Computed properties of HgZnSSe (R3m)

This crystal was derived from CdZnSSe (R3m; itself made from CdS by substitution) by replacing Cd by Hg.

Method
PBEsol: plane-wave DFT (our DFT code), gave the structure
HSE06@PBE: hybrid DFT (GPAW), at the PBEsol geometry
PET-MAD-S 1.6: machine-learned potential, relaxed for itself
rev-vdW-DF2: plane-wave DFT (VASP), relaxed for itself

Computing times, on virtual CPUs of a shared Intel Xeon (Granite Rapids) server
Method | k-points | One run
PBEsol (our DFT code) | 9×9×9 | 78 s on 1 CPU
rev-vdW-DF2 (VASP) | 9×9×9 | not given
HSE06@PBE (GPAW) | 5×5×5 | not given
PET-MAD-S 1.6 | n/a | under 1 s on 1 CPU
One run is the wall time to compute the 4-atom cell from scratch, at fixed geometry with those k-points, plus any analysis of its bands, orbitals and charges, which differs between methods.

Spin-orbit coupling is left out of the properties listed below, though the crystal holds Hg. The formation energy's elemental references include the S8 molecule.

Properties
Band gap (eV): PBEsol gives 0.18, HSE06@PBE gives 1.22, rev-vdW-DF2 gives 0.08
Formation energy (eV/atom): PBEsol gives −0.449, PET-MAD-S 1.6 gives −0.566, rev-vdW-DF2 gives −0.445
Volume per atom (Å³): PBEsol gives 23.77, PET-MAD-S 1.6 gives 24.35, rev-vdW-DF2 gives 24.67
Bulk modulus (GPa): PBEsol gives 62, PET-MAD-S 1.6 gives 57
Shear modulus (GPa): PBEsol gives 21, PET-MAD-S 1.6 gives 20
Debye temperature from elasticity (K): PBEsol gives 208, PET-MAD-S 1.6 gives 205

The PBEsol gap is so narrow that the bands may be crossed or inverted.

Stability
At 0 K, PBEsol finds no imaginary vibration at the zone centre.

Structure
{"space_group": "R3m (No. 160, hexagonal axes)", "abc_angstrom": [4.066, 4.066, 19.923], "angles": [90, 90, 120], "sites": [["S", "3a", 0, 0, 0.1181], ["Zn", "3a", 0, 0, 0.0024], ["Se", "3a", 0, 0, 0.6307], ["Hg", "3a", 0, 0, 0.4988]]}

Zn has 1 S at 2.31 and 3 Se at 2.47 Å; Hg has 3 S at 2.53 and 1 Se at 2.63 Å.